Relaxed structures: KHF2

Films of KHF2 with (100) faces were cut to different thicknesses. Each has the bulk's composition, and bare surfaces. The in-plane lattice was held at the bulk's, and all atoms relaxed.

The (100) surface of KHF2 (I4/mcm), 5.5 Å film, relaxed in r2SCAN (VASP):
16
Lattice="5.6074 0 0 0 6.7046 0 0 0 17.3482" pbc="T T F"
F 4.57 0 6.534
F 1.037 3.352 6.534
H 5.441 0 7.132
H 0.167 3.352 7.132
K 2.804 1.676 7.459
K 2.804 5.028 7.459
F 0.818 0 7.903
F 4.789 3.352 7.903
F 3.622 0 9.445
F 1.985 3.352 9.445
K 0 1.676 9.889
K 0 5.028 9.889
H 2.637 0 10.216
H 2.97 3.352 10.216
F 1.767 0 10.814
F 3.841 3.352 10.814

The (100) surface of KHF2 (I4/mcm), 5.5 Å film, relaxed in LDA (GPAW):
16
Lattice="5.4529 0 0 0 6.4973 0 0 0 17.3482" pbc="T T F"
F 4.414 0 6.573
F 1.039 3.249 6.573
H 5.3 0 7.188
H 0.153 3.249 7.188
K 2.726 1.624 7.478
K 2.726 4.873 7.478
F 0.802 0 7.946
F 4.65 3.249 7.946
F 3.529 0 9.402
F 1.924 3.249 9.402
K 0 1.624 9.87
K 0 4.873 9.87
H 2.574 0 10.16
H 2.879 3.249 10.16
F 1.688 0 10.776
F 3.765 3.249 10.776

The (100) surface of KHF2 (I4/mcm), 8.2 Å film, relaxed in r2SCAN (VASP):
24
Lattice="5.6074 0 0 0 6.7046 0 0 0 20.0794" pbc="T T F"
F 4.642 0 6.511
F 0.965 3.352 6.511
H 5.486 0 7.166
H 0.121 3.352 7.166
K 2.804 1.676 7.316
K 2.804 5.028 7.316
F 0.839 0 7.946
F 4.768 3.352 7.946
F 3.633 0 9.26
F 1.974 3.352 9.26
H 2.804 0 10.04
K 0 1.676 10.04
H 2.804 3.352 10.04
K 0 5.028 10.04
F 1.974 0 10.819
F 3.633 3.352 10.819
F 4.768 0 12.133
F 0.839 3.352 12.133
K 2.804 1.676 12.764
K 2.804 5.028 12.764
H 0.121 0 12.914
H 5.486 3.352 12.914
F 0.965 0 13.568
F 4.642 3.352 13.568

The (100) surface of KHF2 (I4/mcm), 8.2 Å film, relaxed in LDA (GPAW):
24
Lattice="5.4529 0 0 0 6.4973 0 0 0 20.0794" pbc="T T F"
F 4.492 0 6.585
F 0.961 3.249 6.585
H 5.343 0 7.26
H 0.11 3.249 7.26
K 2.726 1.624 7.38
K 2.726 4.873 7.38
F 0.826 0 8.034
F 4.627 3.249 8.034
F 3.553 0 9.256
F 1.9 3.249 9.256
H 2.726 0 10.04
K 0 1.624 10.04
H 2.726 3.249 10.04
K 0 4.873 10.04
F 1.9 0 10.823
F 3.553 3.249 10.823
F 4.627 0 12.045
F 0.826 3.249 12.045
K 2.726 1.624 12.7
K 2.726 4.873 12.7
H 0.11 0 12.819
H 5.343 3.249 12.819
F 0.961 0 13.494
F 4.492 3.249 13.494

The (100) surface of KHF2 (I4/mcm), 10.9 Å film, relaxed in r2SCAN (VASP):
32
Lattice="5.6074 0 0 0 6.7046 0 0 0 22.8106" pbc="T T F"
F 4.628 0 6.46
F 0.98 3.352 6.46
H 5.475 0 7.105
H 0.132 3.352 7.105
K 2.804 1.676 7.289
K 2.804 5.028 7.289
F 0.83 0 7.887
F 4.777 3.352 7.887
F 3.595 0 9.238
F 2.012 3.352 9.238
K 0 1.676 9.938
K 0 5.028 9.938
H 2.78 0 10.056
H 2.827 3.352 10.056
F 1.969 0 10.838
F 3.638 3.352 10.838
F 4.773 0 11.973
F 0.834 3.352 11.973
H 5.584 0 12.755
H 0.024 3.352 12.755
K 2.804 1.676 12.873
K 2.804 5.028 12.873
F 0.792 0 13.573
F 4.816 3.352 13.573
F 3.634 0 14.923
F 1.974 3.352 14.923
K 0 1.676 15.521
K 0 5.028 15.521
H 2.672 0 15.706
H 2.936 3.352 15.706
F 1.824 0 16.351
F 3.783 3.352 16.351

The (100) surface of KHF2 (I4/mcm), 10.9 Å film, relaxed in LDA (GPAW):
32
Lattice="5.4529 0 0 0 6.4973 0 0 0 22.8106" pbc="T T F"
F 4.478 0 6.585
F 0.974 3.249 6.585
H 5.336 0 7.249
H 0.117 3.249 7.249
K 2.726 1.624 7.397
K 2.726 4.873 7.397
F 0.821 0 8.022
F 4.632 3.249 8.022
F 3.514 0 9.281
F 1.939 3.249 9.281
K 0 1.624 9.989
K 0 4.873 9.989
H 2.703 0 10.094
H 2.75 3.249 10.094
F 1.884 0 10.879
F 3.568 3.249 10.879
F 4.611 0 11.931
F 0.842 3.249 11.931
H 5.429 0 12.716
H 0.024 3.249 12.716
K 2.726 1.624 12.821
K 2.726 4.873 12.821
F 0.787 0 13.53
F 4.666 3.249 13.53
F 3.547 0 14.789
F 1.906 3.249 14.789
K 0 1.624 15.413
K 0 4.873 15.413
H 2.609 0 15.562
H 2.844 3.249 15.562
F 1.752 0 16.225
F 3.701 3.249 16.225

The (100) surface of KHF2 (I4/mcm), 13.7 Å film, relaxed in r2SCAN (VASP):
40
Lattice="5.6074 0 0 0 6.7046 0 0 0 25.5417" pbc="T T F"
F 4.632 0 6.414
F 0.975 3.352 6.414
H 5.478 0 7.062
H 0.129 3.352 7.062
K 2.804 1.676 7.237
K 2.804 5.028 7.237
F 0.832 0 7.845
F 4.775 3.352 7.845
F 3.604 0 9.187
F 2.003 3.352 9.187
K 0 1.676 9.907
K 0 5.028 9.907
H 2.787 0 9.995
H 2.82 3.352 9.995
F 1.973 0 10.779
F 3.634 3.352 10.779
F 4.809 0 11.953
F 0.798 3.352 11.953
H 0 0 12.771
K 2.804 1.676 12.771
H 0 3.352 12.771
K 2.804 5.028 12.771
F 0.798 0 13.589
F 4.809 3.352 13.589
F 3.634 0 14.762
F 1.973 3.352 14.762
H 2.82 0 15.547
H 2.787 3.352 15.547
K 0 1.676 15.635
K 0 5.028 15.635
F 2.003 0 16.355
F 3.604 3.352 16.355
F 4.775 0 17.697
F 0.832 3.352 17.697
K 2.804 1.676 18.304
K 2.804 5.028 18.304
H 0.129 0 18.479
H 5.478 3.352 18.479
F 0.975 0 19.127
F 4.632 3.352 19.127

The (100) surface of KHF2 (I4/mcm), 13.7 Å film, relaxed in LDA (GPAW):
40
Lattice="5.4529 0 0 0 6.4973 0 0 0 25.5417" pbc="T T F"
F 4.479 0 6.569
F 0.974 3.249 6.569
H 5.336 0 7.235
H 0.117 3.249 7.235
K 2.726 1.624 7.379
K 2.726 4.873 7.379
F 0.82 0 8.008
F 4.633 3.249 8.008
F 3.523 0 9.263
F 1.929 3.249 9.263
K 0 1.624 9.992
K 0 4.873 9.992
H 2.71 0 10.069
H 2.743 3.249 10.069
F 1.891 0 10.857
F 3.562 3.249 10.857
F 4.653 0 11.953
F 0.8 3.249 11.953
H 0 0 12.771
K 2.726 1.624 12.771
H 0 3.249 12.771
K 2.726 4.873 12.771
F 0.8 0 13.589
F 4.653 3.249 13.589
F 3.562 0 14.685
F 1.891 3.249 14.685
H 2.743 0 15.473
K 0 1.624 15.55
H 2.71 3.249 15.473
K 0 4.873 15.55
F 1.929 0 16.279
F 3.523 3.249 16.279
F 4.633 0 17.534
F 0.82 3.249 17.534
K 2.726 1.624 18.162
K 2.726 4.873 18.162
H 0.117 0 18.306
H 5.336 3.249 18.306
F 0.974 0 18.972
F 4.479 3.249 18.972
